Ca2Pd4SiGeAs2 (Amm2)

Ca2Pd4SiGeAs2 was derived from CaPd2SiAs (I4mm) by replacing 50% of the Si by Ge in an ordered pattern.

How was it computed?
We optimised the atoms and lattice with plane-wave r2SCAN in our DFT code, keeping the symmetry. For comparison we relaxed it with the hybrid HSE06 (our DFT code) and PBEsol (our DFT code).

Computing times, on virtual CPUs of a shared Intel Xeon server
Method | k-points | One run
r2SCAN (our DFT code) | 6×6×5 | 3.8 min on 1 CPU
PBEsol (our DFT code) | 6×6×5 | 2.4 min on 1 CPU
SCAN (VASP) | 6×6×5 | not given
OFR2 (VASP) | 6×6×5 | not given
HISS (our DFT code) | 6×6×5 | 2.5 min on 6 CPUs
HSE06 (our DFT code) | 6×6×5 | 2.5 min on 6 CPUs
RPA@r2SCAN (VASP) | n/a | not given
One run is the wall time to compute the 10-atom cell from scratch, at fixed geometry with those k-points, plus any analysis of its bands, orbitals and charges, which differs between methods. The RPA's time for a cell covers about twenty starts of its program, on the primitive cell and several k-meshes, which count as one run.

HSE06 tends to make a metal's bands too wide and its moments too large, so a GGA is often nearer to measurement. The density of states is a broadened average over interpolated bands, and can be 20% or more from the value at the Fermi level itself.

Where are the atoms?
The crystal is orthorhombic (Amm2). Its primitive cell in POSCAR format:
Ca2Pd4SiGeAs2
1.0
-2.1184 -2.1184 -5.0761
2.1184 2.1184 -5.0761
4.2744 -4.2744 0
Ge Si Ca As Pd
1 1 2 2 4
Direct
0.3766 0.3766 0
0.8727 0.8727 0.5
0.9993 0.9993 0
0.5015 0.5015 0.5
0.1067 0.1067 0.5
0.6172 0.6172 0
0.5082 0.0003 0.7429
0.0003 0.5082 0.2571
0.0003 0.5082 0.7429
0.5082 0.0003 0.2571

What does the calculation predict?
Property | r2SCAN | HSE06 | PBEsol
Formation energy (eV/atom) | −0.827 | −0.892 | −0.807
Volume per atom (Å³) | 18.39 | 18.41 | 18.03
Bulk modulus (GPa) | n/a | n/a | 104
Density of states within 0.4 eV of E_F (states/eV per atom) | 0.43 | 0.34 | 0.46
Shear modulus (GPa) | n/a | n/a | 31
Debye temperature from elasticity (K) | n/a | n/a | 270

It has no band gap in r2SCAN. It has none in HISS or HSE06 either.

What is known of its stability?
At 0 K, r2SCAN finds no imaginary vibration at the zone centre. The RPA's numerical error is about 5 meV per atom in a crystal with a clear gap and 15 in one without, or at times three times that, so it doesn't resolve smaller differences. In RPA@r2SCAN (VASP), at the r2SCAN geometry, this crystal's formation energy from the elements is −0.757 eV/atom, and its energy of mixing from CaPd2SiAs and CaPd2GeAs in the I4mm structure is −2.5 meV/atom.